Relaxed structures: La4As2SbBi

A uniaxial stress strained La4As2SbBi along [100]. Positive strain is tensile. Indices refer to the conventional cell of the ordered crystal (P2/m). On the hexagonal axes of the simpler crystal in which Sb and Bi aren't told apart, [100] is of the type <10-10>. The atoms and the rest of the lattice relaxed, so that the only stress is the imposed one.

La4As2SbBi (P2/m), relaxed in PBEsol (VASP):
{"group": "P2/m", "cell": {"a": 7.688, "b": 4.44, "c": 7.767, "beta": 109.27}, "sites": [["As", "1f", 0, 0.5, 0.5], ["As", "1g", 0.5, 0, 0.5], ["Bi", "1a", 0, 0, 0], ["La", "2m", 0.2464, 0, 0.7332], ["La", "2n", 0.2581, 0.5, 0.2684], ["Sb", "1e", 0.5, 0.5, 0]]}

La4As2SbBi (P2/m), -2.4% uniaxial strain along [100], relaxed in r2SCAN (VASP):
{"group": "P2/m", "cell": {"a": 7.628, "b": 4.539, "c": 7.937, "beta": 109.29}, "sites": [["As", "1f", 0, 0.5, 0.5], ["As", "1g", 0.5, 0, 0.5], ["Bi", "1a", 0, 0, 0], ["La", "2m", 0.2474, 0, 0.7341], ["La", "2n", 0.2565, 0.5, 0.2675], ["Sb", "1e", 0.5, 0.5, 0]]}

La4As2SbBi (P2/m), -2.4% uniaxial strain along [100], relaxed in PBEsol (VASP):
{"group": "P2/m", "cell": {"a": 7.504, "b": 4.467, "c": 7.844, "beta": 109.34}, "sites": [["As", "1f", 0, 0.5, 0.5], ["As", "1g", 0.5, 0, 0.5], ["Bi", "1a", 0, 0, 0], ["La", "2m", 0.2471, 0, 0.7332], ["La", "2n", 0.2573, 0.5, 0.2686], ["Sb", "1e", 0.5, 0.5, 0]]}

La4As2SbBi (P2/m), -1.2% uniaxial strain along [100], relaxed in r2SCAN (VASP):
{"group": "P2/m", "cell": {"a": 7.722, "b": 4.526, "c": 7.904, "beta": 109.29}, "sites": [["As", "1f", 0, 0.5, 0.5], ["As", "1g", 0.5, 0, 0.5], ["Bi", "1a", 0, 0, 0], ["La", "2m", 0.247, 0, 0.7342], ["La", "2n", 0.2569, 0.5, 0.2674], ["Sb", "1e", 0.5, 0.5, 0]]}

La4As2SbBi (P2/m), -1.2% uniaxial strain along [100], relaxed in PBEsol (VASP):
{"group": "P2/m", "cell": {"a": 7.596, "b": 4.453, "c": 7.806, "beta": 109.29}, "sites": [["As", "1f", 0, 0.5, 0.5], ["As", "1g", 0.5, 0, 0.5], ["Bi", "1a", 0, 0, 0], ["La", "2m", 0.2467, 0, 0.7332], ["La", "2n", 0.2577, 0.5, 0.2685], ["Sb", "1e", 0.5, 0.5, 0]]}

La4As2SbBi (P2/m), +1.2% uniaxial strain along [100], relaxed in r2SCAN (VASP):
{"group": "P2/m", "cell": {"a": 7.843, "b": 4.502, "c": 7.91, "beta": 109.4}, "sites": [["As", "1e", 0.5, 0.5, 0], ["As", "1g", 0.5, 0, 0.5], ["Bi", "1a", 0, 0, 0], ["La", "2m", 0.2659, 0, 0.7541], ["La", "2n", 0.2673, 0.5, 0.258], ["Sb", "1f", 0, 0.5, 0.5]]}

La4As2SbBi (P2/m), +1.2% uniaxial strain along [100], relaxed in PBEsol (VASP):
{"group": "P2/m", "cell": {"a": 7.731, "b": 4.428, "c": 7.78, "beta": 109.29}, "sites": [["As", "1e", 0.5, 0.5, 0], ["As", "1g", 0.5, 0, 0.5], ["Bi", "1a", 0, 0, 0], ["La", "2m", 0.2668, 0, 0.7541], ["La", "2n", 0.2683, 0.5, 0.2585], ["Sb", "1f", 0, 0.5, 0.5]]}

La4As2SbBi (P2/m), +2.4% uniaxial strain along [100], relaxed in r2SCAN (VASP):
{"group": "P2/m", "cell": {"a": 7.816, "b": 4.491, "c": 8.003, "beta": 109.52}, "sites": [["As", "1e", 0.5, 0.5, 0], ["As", "1g", 0.5, 0, 0.5], ["Bi", "1a", 0, 0, 0], ["La", "2m", 0.2659, 0, 0.7547], ["La", "2n", 0.2672, 0.5, 0.2586], ["Sb", "1f", 0, 0.5, 0.5]]}

La4As2SbBi (P2/m), +2.4% uniaxial strain along [100], relaxed in PBEsol (VASP):
{"group": "P2/m", "cell": {"a": 7.695, "b": 4.417, "c": 7.873, "beta": 109.34}, "sites": [["As", "1e", 0.5, 0.5, 0], ["As", "1g", 0.5, 0, 0.5], ["Bi", "1a", 0, 0, 0], ["La", "2m", 0.2668, 0, 0.7545], ["La", "2n", 0.2682, 0.5, 0.259], ["Sb", "1f", 0, 0.5, 0.5]]}

La4As2SbBi (P2/m), +2.4% uniaxial strain along [100], other dimensions held, relaxed in r2SCAN (VASP):
{"group": "P2/m", "cell": {"a": 7.894, "b": 4.513, "c": 8.003, "beta": 109.75}, "sites": [["As", "1e", 0.5, 0.5, 0], ["As", "1g", 0.5, 0, 0.5], ["Bi", "1a", 0, 0, 0], ["La", "2m", 0.2658, 0, 0.7545], ["La", "2n", 0.2671, 0.5, 0.2584], ["Sb", "1f", 0, 0.5, 0.5]]}

La4As2SbBi (P2/m), +2.4% uniaxial strain along [100], other dimensions held, relaxed in PBEsol (VASP):
{"group": "P2/m", "cell": {"a": 7.788, "b": 4.44, "c": 7.873, "beta": 109.7}, "sites": [["As", "1e", 0.5, 0.5, 0], ["As", "1g", 0.5, 0, 0.5], ["Bi", "1a", 0, 0, 0], ["La", "2m", 0.2667, 0, 0.7544], ["La", "2n", 0.2682, 0.5, 0.2589], ["Sb", "1f", 0, 0.5, 0.5]]}
